Relaxed structures: Ga7AlN5As3

One point defect at a time was put into Ga7AlN5As3: Ga-on-As antisite (site 1 of 3); As vacancy (site 3 of 3). The perfect cell has 32 atoms. Its lattice was held, and the atoms relaxed.

Ga7AlN5As3 (Cm), relaxed in r2SCAN:
{"group": "Cm", "cell": {"a": 23.883, "b": 3.457, "c": 6.005, "beta": 104.54}, "sites": [["Al", "2a", 0.0236, 0.5, 0.1894], ["As", "2a", 0.2756, 0.5, 0.1129], ["As", "2a", 0.4087, 0.5, 0.5894], ["As", "2a", 0.4187, 0, 0.0535], ["Ga", "2a", 0.0185, 0, 0.6944], ["Ga", "2a", 0.1256, 0, 0.4614], ["Ga", "2a", 0.1287, 0.5, 0.9617], ["Ga", "2a", 0.2341, 0, 0.8718], ["Ga", "2a", 0.2368, 0.5, 0.4364], ["Ga", "2a", 0.3513, 0, 0.6823], ["Ga", "2a", 0.377, 0.5, 0.2008], ["N", "2a", 0.041, 0, 0.3681], ["N", "2a", 0.044, 0.5, 0.8872], ["N", "2a", 0.1497, 0, 0.8118], ["N", "2a", 0.1513, 0.5, 0.3271], ["N", "2a", 0.2653, 0, 0.6017]]}

Ga7AlN5As3 (started in Cm), relaxed in PBEsol (doubtful: it relaxed to a cell whose proportions differ from the given one's by over 8%):
32
Lattice="0 -6.8835 0 1.5327 3.4417 -5.756 10.4816 1.7209 5.8651" pbc="T T T"
N 2.29 -1.721 -4.591
N 2.29 1.721 -4.591
Ga 4.173 -1.721 -4.035
Ga 4.173 1.721 -4.035
Ga 1.465 -3.442 -3.78
Ga 1.465 0 -3.78
N 4.391 -3.442 -2.929
N 4.391 0 -2.929
Ga 6.24 0 -2.291
Ga 6.24 3.442 -2.291
N 1.432 -3.442 -1.653
N 1.432 0 -1.653
Ga 3.343 -3.442 -1.189
Ga 3.343 0 -1.189
Al 0.801 -5.163 -0.823
Al 0.801 -1.721 -0.823
N 6.448 -3.441 -0.359
N 6.448 0 -0.359
N 3.665 -5.163 -0.109
N 3.665 -1.721 -0.109
Ga 8.341 0 0.21
Ga 8.341 3.442 0.21
Ga 5.612 -1.721 0.263
Ga 5.612 1.721 0.263
As 9.485 -1.721 1.379
As 9.485 1.721 1.379
As 5.986 -5.162 2.588
As 5.986 -1.721 2.588
Ga 8.237 -1.721 3.286
Ga 8.237 1.72 3.286
As 8.866 -3.442 4.669
As 8.866 0 4.669

A neutral Ga-on-As antisite (site 1 of 3) in Ga7AlN5As3 (Cm), 32-atom cell, relaxed in r2SCAN:
32
Lattice="0 -6.9135 0 1.5446 3.4568 -5.803 10.3993 1.7284 5.8695" pbc="T T T"
N 2.3 -1.72 -4.634
N 2.302 1.72 -4.635
Ga 4.172 -1.725 -4.064
Ga 4.183 1.725 -4.086
Ga 1.485 -3.461 -3.825
Ga 1.481 0.004 -3.812
N 4.337 -3.454 -2.963
N 4.347 -0.002 -2.96
Ga 6.187 0.152 -2.291
Ga 6.179 3.305 -2.293
N 1.41 -3.466 -1.669
N 1.42 0.009 -1.677
Ga 3.31 -3.459 -1.216
Ga 3.319 0.003 -1.217
Al 0.787 -5.187 -0.826
Al 0.813 -1.726 -0.823
N 6.445 -3.482 -0.378
N 6.445 0.025 -0.375
N 3.605 -1.728 -0.171
N 3.653 -5.185 -0.122
Ga 8.337 -0.019 0.177
Ga 8.341 3.475 0.17
Ga 5.57 -1.729 0.258
Ga 5.608 1.729 0.271
As 9.46 -1.73 1.42
As 9.418 1.729 1.374
Ga 6.033 -1.725 2.488
As 5.851 -5.187 2.629
Ga 8.141 -1.723 3.304
Ga 8.121 1.724 3.254
As 8.799 -3.477 4.622
As 8.817 0.021 4.626

A neutral Ga-on-As antisite (site 1 of 3) in Ga7AlN5As3 (Cm), 32-atom cell, relaxed in PBEsol (doubtful: it relaxed to a cell whose proportions differ from the given one's by over 8%):
32
Lattice="0 -6.8835 0 1.5327 3.4417 -5.756 10.4816 1.7209 5.8651" pbc="T T T"
N 2.308 -1.711 -4.595
N 2.304 1.71 -4.6
Ga 4.188 1.717 -4.058
Ga 4.19 -1.718 -4.033
Ga 1.495 -3.445 -3.797
Ga 1.499 0.002 -3.784
N 4.361 -3.444 -2.946
N 4.374 0.001 -2.944
Ga 6.222 0.185 -2.299
Ga 6.209 3.257 -2.301
N 1.423 -3.45 -1.666
N 1.437 0.007 -1.679
Ga 3.333 -3.447 -1.207
Ga 3.345 0.004 -1.209
Al 0.815 -5.166 -0.826
Al 0.838 -1.719 -0.828
N 6.431 -3.47 -0.384
N 6.435 0.028 -0.382
N 3.621 -1.721 -0.158
N 3.661 -5.164 -0.116
Ga 5.583 -1.722 0.249
Ga 8.291 -0.041 0.249
Ga 8.29 3.478 0.241
Ga 5.613 1.721 0.279
As 9.485 1.721 1.359
As 9.518 -1.725 1.473
Ga 6.172 -1.715 2.463
As 5.913 -5.165 2.632
Ga 8.191 1.717 3.264
Ga 8.237 -1.711 3.415
As 8.875 -3.499 4.725
As 8.892 0.064 4.734

A neutral As vacancy (site 3 of 3) in Ga7AlN5As3 (Cm), 32-atom cell, relaxed in r2SCAN:
31
Lattice="0 -6.9135 0 1.5446 3.4568 -5.803 10.3993 1.7284 5.8695" pbc="T T T"
N 2.231 -1.725 -4.562
N 2.217 1.725 -4.568
Ga 4.117 -1.735 -4.018
Ga 4.101 1.736 -4.028
Ga 1.324 -3.459 -3.71
Ga 1.418 0.001 -3.747
N 4.34 -3.468 -2.903
N 4.332 0.012 -2.908
Ga 6.198 0.092 -2.302
Ga 6.203 3.365 -2.3
N 1.371 0.003 -1.592
N 1.415 -3.461 -1.509
Ga 3.301 -3.46 -1.127
Ga 3.284 0.004 -1.148
Al 0.717 -1.743 -0.751
Al 0.714 -5.173 -0.749
N 6.392 -3.455 -0.359
N 6.399 -0.002 -0.363
N 3.64 -5.197 -0.055
N 3.602 -1.716 -0.064
Ga 8.317 -3.265 0.143
Ga 8.322 -0.192 0.139
Ga 5.596 1.723 0.29
Ga 5.529 -1.722 0.352
As 9.347 1.727 1.396
Ga 9.202 -1.725 2.22
As 5.867 -5.184 2.632
As 6.147 -1.73 2.644
Ga 8.105 1.729 3.376
As 8.752 -3.15 4.384
As 8.752 -0.306 4.382

A neutral As vacancy (site 3 of 3) in Ga7AlN5As3 (Cm), 32-atom cell, relaxed in PBEsol (doubtful: it relaxed to a cell whose proportions differ from the given one's by over 8%):
31
Lattice="0 -6.8835 0 1.5327 3.4417 -5.756 10.4816 1.7209 5.8651" pbc="T T T"
N 2.239 -1.718 -4.517
N 2.219 1.717 -4.524
Ga 4.132 -1.725 -3.978
Ga 4.107 1.725 -3.991
Ga 1.342 -3.442 -3.687
Ga 1.414 -0.001 -3.709
N 4.359 -3.454 -2.872
N 4.349 0.012 -2.874
Ga 6.212 0.108 -2.263
Ga 6.22 3.334 -2.263
N 1.371 0.002 -1.582
N 1.423 -3.446 -1.52
Ga 3.314 -3.445 -1.111
Ga 3.293 0.003 -1.126
Al 0.71 -1.738 -0.752
Al 0.71 -5.148 -0.747
N 6.411 -3.44 -0.326
N 6.418 -0.003 -0.329
N 3.656 -5.173 -0.038
N 3.62 -1.711 -0.045
Ga 8.334 -3.232 0.196
Ga 8.338 -0.212 0.192
Ga 5.619 1.716 0.312
Ga 5.551 -1.715 0.382
As 9.426 1.719 1.4
Ga 9.317 -1.715 2.137
As 5.926 -5.161 2.65
As 6.249 -1.724 2.668
Ga 8.171 1.726 3.417
As 8.809 -3.078 4.399
As 8.806 -0.361 4.391
